Crystal record: TiMo2SnS8 (P2/m)

This crystal was modelled from TiV2SnS8 (P2/m; itself made from SnS2 by substitution) by replacing V by Mo.

The geometry is from r2SCAN+D3(BJ) (our DFT code, 500 eV cutoff) under symmetry constraints. Values from the hybrid HSE06+D3(BJ) (our DFT code) follow a separate relaxation.

Computing times, on virtual CPUs of a shared Intel Xeon server
Method | k-points | One run
r2SCAN+D3(BJ) (our DFT code) | 5×9×3 | 2.2 min on 2 CPUs
HSE06+D3(BJ) (our DFT code) | 5×9×3 | 2.2 min on 12 CPUs
PBEsol+DMFT (w2dynamics) | 10×6×4 | not given
One run is the wall time to compute the 12-atom cell from scratch, at fixed geometry with those k-points, plus any analysis of its bands, orbitals and charges, which differs between methods. DMFT's k-points and times are for primitive cells, which can have fewer atoms, and one run covers its bands and all the iterations of its loop.

A machine-learned potential finds that this structure, once disturbed, distorts and gains at least 39 meV per atom. r2SCAN+D3(BJ) tends to overstate a metal's moments. The formation energy's elemental references include the S8 molecule. HSE06+D3(BJ) (our DFT code): In tests on layered crystals, this functional made a layer's own lattice about 1% too small, and put the layers about 3% too close. HSE06+D3(BJ) tends to make a metal's bands too wide and its moments too large, so a GGA is often nearer to measurement. Bulk TiMo2SnS8 was computed with parallel spins. At its relaxed geometry under rVV10, the lower of two antiparallel starts ends within 15 meV per magnetic atom, so the true order is left open. That test may not hold for r2SCAN+D3(BJ), which finds much larger moments. The k-mesh alone can make changes of about 3% in the density of states, so its trend here is hardly resolved.

data_TiMo2SnS8
_symmetry_space_group_name_H-M 'P2/m'
_symmetry_Int_Tables_number 10
_cell_length_a 6.153
_cell_length_b 3.4
_cell_length_c 11.419
_cell_angle_alpha 90
_cell_angle_beta 90.42
_cell_angle_gamma 90
loop_
_atom_site_label
_atom_site_fract_x
_atom_site_fract_y
_atom_site_fract_z
S1 0.8154 0.5 0.1291
S2 0.3317 0 0.6239
S3 0.1654 0.5 0.3782
S4 0.3421 0 0.1272
Ti1 0 0 0.5
Mo1 0.5 0.5 0
Mo2 0.5 0.5 0.5
Sn1 0 0 0

Property | r2SCAN+D3(BJ) | HSE06+D3(BJ)
Formation energy (eV/atom) | −0.843 | −0.813
Spin moment per atom (μB) | 0.27 | 0.33
Volume per atom (Å³) | 19.91 | 18.92

It has no band gap in r2SCAN+D3(BJ), and the states at the Fermi level are mainly Mo d and S p. It has none in HSE06+D3(BJ) either. LDA in the program VASP disagrees on the spin moment per atom, giving 0.00 μB. rVV10 in our DFT code disagrees on the spin moment per atom, giving 0.11 μB. Dynamical mean-field theory (PBEsol+DMFT in w2dynamics; U = 3.2 eV and J = 0.53 eV on Mo d; U = 3.7 eV and J = 0.57 eV on Ti d; a static U of 3 eV on S p) describes the paramagnet at 600 K. Such results depend on U and J, and some true Mott insulators stay metals. The paramagnet is a metal whose quasiparticles are damped, so its mass enhancement is rough. It has a mass enhancement of 1.6 and unscreened d moments of up to 0.8 μB.

At 0 K, r2SCAN+D3(BJ) finds no imaginary vibration at the zone centre, though rVV10 in our DFT code finds it unstable, with imaginary vibration at the zone centre (down to 44i cm⁻¹).